Relaxed structures: Bi2Ti4O11

In Bi2Ti4O11, a fraction x of the Bi atoms was replaced by Sb. Every composition used one cell of 17 atoms with 2 of these sites, and the atoms and the lattice relaxed.

Bi2Ti4O11 (C2/m), relaxed in HSE06 (our DFT code):
{"group": "C2/m", "cell": {"a": 14.712, "b": 3.76, "c": 10.154, "beta": 132.8}, "sites": [["Bi", "4i", 0.1113, 0.5, 0.8593], ["O", "2a", 0, 0, 0], ["O", "4i", 0.063, 0, 0.6668], ["O", "4i", 0.1237, 0, 0.3536], ["O", "4i", 0.1469, 0.5, 0.5719], ["O", "4i", 0.2007, 0.5, 0.2418], ["O", "4i", 0.2092, 0, 0.0494], ["Ti", "4i", 0.1195, 0, 0.5338], ["Ti", "4i", 0.1606, 0, 0.2189]]}

Bi2Ti4O11 (C2/m), relaxed in BEEF-vdW (VASP):
{"group": "C2/m", "cell": {"a": 14.969, "b": 3.809, "c": 10.352, "beta": 132.9}, "sites": [["Bi", "4i", 0.1111, 0.5, 0.8592], ["O", "2a", 0, 0, 0], ["O", "4i", 0.063, 0, 0.6659], ["O", "4i", 0.1224, 0, 0.3523], ["O", "4i", 0.1466, 0.5, 0.5704], ["O", "4i", 0.2004, 0.5, 0.2424], ["O", "4i", 0.2082, 0, 0.0493], ["Ti", "4i", 0.1193, 0, 0.534], ["Ti", "4i", 0.1598, 0, 0.2193]]}

BiSbTi4O11 (Cm), unstable to distortion according to a learned potential, relaxed in PBEsol (our DFT code):
{"group": "Cm", "cell": {"a": 14.733, "b": 3.745, "c": 10.124, "beta": 132.98}, "sites": [["Bi", "2a", 0.1073, 0.5, 0.8553], ["O", "2a", 0.0025, 0, 0.9979], ["O", "2a", 0.0638, 0, 0.6711], ["O", "2a", 0.1291, 0, 0.3592], ["O", "2a", 0.1454, 0.5, 0.5744], ["O", "2a", 0.2012, 0.5, 0.2377], ["O", "2a", 0.2136, 0, 0.0527], ["O", "2a", 0.2938, 0.5, 0.9571], ["O", "2a", 0.2992, 0, 0.7624], ["O", "2a", 0.3558, 0, 0.4302], ["O", "2a", 0.3734, 0.5, 0.6433], ["O", "2a", 0.4357, 0.5, 0.3292], ["Sb", "2a", 0.3814, 0, 0.134], ["Ti", "2a", 0.1175, 0, 0.5299], ["Ti", "2a", 0.1615, 0, 0.2185], ["Ti", "2a", 0.3384, 0.5, 0.782], ["Ti", "2a", 0.3804, 0.5, 0.4651]]}

BiSbTi4O11 (Cm), unstable to distortion according to a learned potential, relaxed in r2SCAN (our DFT code):
{"group": "Cm", "cell": {"a": 14.793, "b": 3.753, "c": 10.162, "beta": 133.01}, "sites": [["Bi", "2a", 0.392, 0, 0.1453], ["O", "2a", 0.0643, 0, 0.6702], ["O", "2a", 0.127, 0, 0.3571], ["O", "2a", 0.1442, 0.5, 0.5696], ["O", "2a", 0.2009, 0.5, 0.2386], ["O", "2a", 0.207, 0, 0.0428], ["O", "2a", 0.2852, 0.5, 0.9467], ["O", "2a", 0.2986, 0, 0.7611], ["O", "2a", 0.3544, 0, 0.425], ["O", "2a", 0.3703, 0.5, 0.64], ["O", "2a", 0.4361, 0.5, 0.3287], ["O", "2a", 0.4973, 0.5, 0.0021], ["Sb", "2a", 0.1201, 0.5, 0.8673], ["Ti", "2a", 0.1197, 0, 0.535], ["Ti", "2a", 0.1611, 0, 0.2185], ["Ti", "2a", 0.3391, 0.5, 0.7813], ["Ti", "2a", 0.3827, 0.5, 0.4707]]}

BiSbTi4O11 (Cm), unstable to distortion according to a learned potential, relaxed in BEEF-vdW (VASP):
{"group": "Cm", "cell": {"a": 15.069, "b": 3.783, "c": 10.378, "beta": 133.28}, "sites": [["Bi", "2a", 0.3931, 0, 0.1472], ["O", "2a", 0.0632, 0, 0.6658], ["O", "2a", 0.1216, 0, 0.3523], ["O", "2a", 0.1453, 0.5, 0.5681], ["O", "2a", 0.1998, 0.5, 0.2399], ["O", "2a", 0.207, 0, 0.0415], ["O", "2a", 0.2873, 0.5, 0.9489], ["O", "2a", 0.2985, 0, 0.7581], ["O", "2a", 0.352, 0, 0.4253], ["O", "2a", 0.3736, 0.5, 0.6425], ["O", "2a", 0.4356, 0.5, 0.3304], ["O", "2a", 0.4976, 0.5, 0.0003], ["Sb", "2a", 0.1233, 0.5, 0.8718], ["Ti", "2a", 0.1194, 0, 0.5375], ["Ti", "2a", 0.1588, 0, 0.2211], ["Ti", "2a", 0.3413, 0.5, 0.7795], ["Ti", "2a", 0.3826, 0.5, 0.4698]]}

BiSbTi4O11 (Cm), unstable to distortion according to a learned potential, relaxed in LDA (CP2K):
{"group": "Cm", "cell": {"a": 14.518, "b": 3.728, "c": 10.01, "beta": 132.65}, "sites": [["Bi", "2a", 0.1067, 0.5, 0.8548], ["O", "2a", 0.0024, 0, 0.9969], ["O", "2a", 0.0628, 0, 0.6698], ["O", "2a", 0.1291, 0, 0.3586], ["O", "2a", 0.1443, 0.5, 0.5748], ["O", "2a", 0.201, 0.5, 0.2371], ["O", "2a", 0.2131, 0, 0.0538], ["O", "2a", 0.2955, 0.5, 0.9564], ["O", "2a", 0.2985, 0, 0.7617], ["O", "2a", 0.3559, 0, 0.4282], ["O", "2a", 0.3712, 0.5, 0.6416], ["O", "2a", 0.4357, 0.5, 0.3287], ["Sb", "2a", 0.386, 0, 0.1403], ["Ti", "2a", 0.1187, 0, 0.5307], ["Ti", "2a", 0.1626, 0, 0.2168], ["Ti", "2a", 0.3373, 0.5, 0.7842], ["Ti", "2a", 0.3793, 0.5, 0.4655]]}

Sb2Ti4O11 (C2/m), unstable to distortion according to a learned potential, relaxed in PBEsol (our DFT code):
{"group": "C2/m", "cell": {"a": 14.788, "b": 3.727, "c": 10.124, "beta": 133.16}, "sites": [["O", "2a", 0, 0, 0], ["O", "4i", 0.0659, 0, 0.6747], ["O", "4i", 0.1308, 0, 0.3607], ["O", "4i", 0.1425, 0.5, 0.5731], ["O", "4i", 0.2024, 0.5, 0.2401], ["O", "4i", 0.2109, 0, 0.0476], ["Sb", "4i", 0.1166, 0.5, 0.8558], ["Ti", "4i", 0.1186, 0, 0.5297], ["Ti", "4i", 0.161, 0, 0.2164]]}

Sb2Ti4O11 (C2/m), unstable to distortion according to a learned potential, relaxed in r2SCAN (our DFT code):
{"group": "C2/m", "cell": {"a": 14.848, "b": 3.734, "c": 10.165, "beta": 133.18}, "sites": [["O", "2a", 0, 0, 0], ["O", "4i", 0.0664, 0, 0.6752], ["O", "4i", 0.1314, 0, 0.3613], ["O", "4i", 0.1423, 0.5, 0.5728], ["O", "4i", 0.2027, 0.5, 0.2419], ["O", "4i", 0.2124, 0, 0.0491], ["Sb", "4i", 0.1174, 0.5, 0.8548], ["Ti", "4i", 0.1187, 0, 0.5289], ["Ti", "4i", 0.1604, 0, 0.2163]]}

Sb2Ti4O11 (C2/m), unstable to distortion according to a learned potential, relaxed in LDA (CP2K):
{"group": "C2/m", "cell": {"a": 14.563, "b": 3.711, "c": 10.002, "beta": 132.82}, "sites": [["O", "2a", 0, 0, 0], ["O", "4i", 0.065, 0, 0.6738], ["O", "4i", 0.1319, 0, 0.3614], ["O", "4i", 0.1424, 0.5, 0.5743], ["O", "4i", 0.2024, 0.5, 0.2384], ["O", "4i", 0.2098, 0, 0.0478], ["Sb", "4i", 0.1139, 0.5, 0.8551], ["Ti", "4i", 0.1194, 0, 0.5307], ["Ti", "4i", 0.1622, 0, 0.2152]]}
